Computed properties of Sn3PbSSe2Te (Pmmm)

This crystal was built from Pb4SSe2Te (Pmmm; itself made from Pb2SSe by substitution) by replacing 75% of the Pb by Sn in an ordered pattern.

We optimised the atoms and lattice with plane-wave PBEsol in VASP, keeping the symmetry. For comparison we relaxed it with the machine-learned potential PET-OMat-S and LAK (VASP).

Computing times, on virtual CPUs of a shared server
Method | k-points | One run
PBEsol (VASP) | 6×4×3 | not given
LAK (VASP) | 6×4×3 | not given
HSE06 (PySCF) | 3×2×2 | 24 min on 1 CPU
PET-OMat-S | n/a | under 1 s on 1 CPU
One run is the wall time to compute the 8-atom cell from scratch, at fixed geometry with those k-points, plus any analysis of its bands, orbitals and charges, which differs between methods.

The formation energy's elemental references include the S8 molecule.

Property | Method and value
Formation energy (eV/atom) | PBEsol gives −0.420, PET-OMat-S gives −0.416, LAK gives −0.365
Volume per atom (Å³) | PBEsol gives 27.20, PET-OMat-S gives 28.83, LAK gives 30.42

It has no band gap in PBEsol.

The polar vibrations of monochalcogenides of Ge, Sn or Pb are sensitive to the pseudopotential, the basis and, with a narrow gap or none, the k-mesh. Under one functional, two programs can differ on them by tens of cm⁻¹, and even on whether the cell is stable, so a difference between methods needn't come from the functional. At 0 K, PBEsol finds it unstable, with imaginary vibration at the zone centre (down to 46i cm⁻¹).

The crystal is orthorhombic (Pmmm). Its primitive cell in JSON:
{"lattice_angstrom": [[4.2426, 0.0, 0.0], [0.0, 6.0482, 0.0], [0.0, 0.0, 8.4802]], "species": ["S", "Se", "Se", "Te", "Sn", "Sn", "Sn", "Pb"], "fractional": [[0.0, 0.5, 0.5], [0.5, 0.0, 0.2446], [0.5, 0.0, 0.7554], [0.0, 0.5, 0.0], [0.0, 0.0, 0.0], [0.5, 0.5, 0.2702], [0.5, 0.5, 0.7298], [0.0, 0.0, 0.5]]}

Pb has 2 S at 3.02 and 4 Se at 3.03 Å.